Relaxed structures: Pd2Au6Al

The outermost plane of Au on both faces of a (100) film of Pd2Au6Al was replaced by Cu, Ag or Pt. The film has 18 atoms in its cell. They relaxed, at the in-plane lattice that an earlier step gave it.

A (100) film of Pd2Au6Al, about 14 Å thick (on the ordered crystal's own axes), relaxed in PBEsol:
18
Lattice="2.9095 0 0 0 7.0825 0 0 0 26.2819" pbc="T T F"
Au 1.455 2.702 6.752
Au 0 0.445 7.477
Au 1.455 5.203 7.942
Pd 0 3.081 9.088
Al 1.455 1.099 9.637
Pd 0 6.208 10.167
Au 1.455 3.995 11.224
Au 0 1.618 11.826
Au 1.455 6.412 12.634
Au 0 4.073 13.648
Au 1.455 1.785 14.456
Au 0 6.49 15.058
Pd 1.455 4.277 16.115
Al 0 2.303 16.645
Pd 1.455 0.321 17.194
Au 0 5.282 18.34
Au 1.455 2.957 18.805
Au 0 0.701 19.53

A (100) film of Pd2Au6Al, about 14 Å thick (on the ordered crystal's own axes), with Cu for the outermost Au, relaxed in PBEsol:
18
Lattice="2.9095 0 0 0 7.0825 0 0 0 25.7763" pbc="T T F"
Cu 1.455 2.415 6.94
Au 0 0.272 7.155
Au 1.455 4.995 7.633
Pd 0 3.018 8.944
Al 1.455 0.978 9.299
Pd 0 6.089 9.863
Au 1.455 3.947 11.062
Au 0 1.57 11.527
Au 1.455 6.4 12.322
Au 0 4.085 13.454
Au 1.455 1.832 14.249
Au 0 6.538 14.714
Pd 1.455 4.396 15.913
Al 0 2.424 16.477
Pd 1.455 0.384 16.832
Au 0 5.49 18.143
Au 1.455 3.13 18.621
Cu 0 0.987 18.837

A (100) film of Pd2Au6Al, about 14 Å thick (on the ordered crystal's own axes), with Ag for the outermost Au, relaxed in PBEsol:
18
Lattice="2.9095 0 0 0 7.0825 0 0 0 25.7763" pbc="T T F"
Ag 1.455 2.736 6.466
Au 0 0.481 7.231
Au 1.455 5.228 7.712
Pd 0 3.097 8.804
Al 1.455 1.121 9.375
Pd 0 6.229 9.937
Au 1.455 4.002 10.953
Au 0 1.62 11.57
Au 1.455 6.415 12.401
Au 0 4.07 13.375
Au 1.455 1.783 14.206
Au 0 6.483 14.823
Pd 1.455 4.256 15.839
Al 0 2.281 16.402
Pd 1.455 0.306 16.973
Au 0 5.257 18.065
Au 1.455 2.921 18.546
Ag 0 0.667 19.31

A (100) film of Pd2Au6Al, about 14 Å thick (on the ordered crystal's own axes), with Pt for the outermost Au, relaxed in PBEsol:
18
Lattice="2.9095 0 0 0 7.0825 0 0 0 25.7763" pbc="T T F"
Au 0 0.443 6.818
Pt 1.455 2.698 6.927
Au 1.455 5.347 7.5
Al 1.455 1.381 8.986
Pd 0 3.6 9.046
Pd 0 6.528 9.765
Au 0 1.893 11.217
Au 1.455 4.415 11.197
Au 1.455 6.876 12.318
Au 0 3.609 13.459
Au 1.455 1.51 14.56
Au 0 6.07 14.579
Pd 1.455 3.957 16.011
Pd 1.455 6.885 16.73
Al 0 2.021 16.791
Au 0 5.138 18.276
Pt 0 0.704 18.849
Au 1.455 2.959 18.958
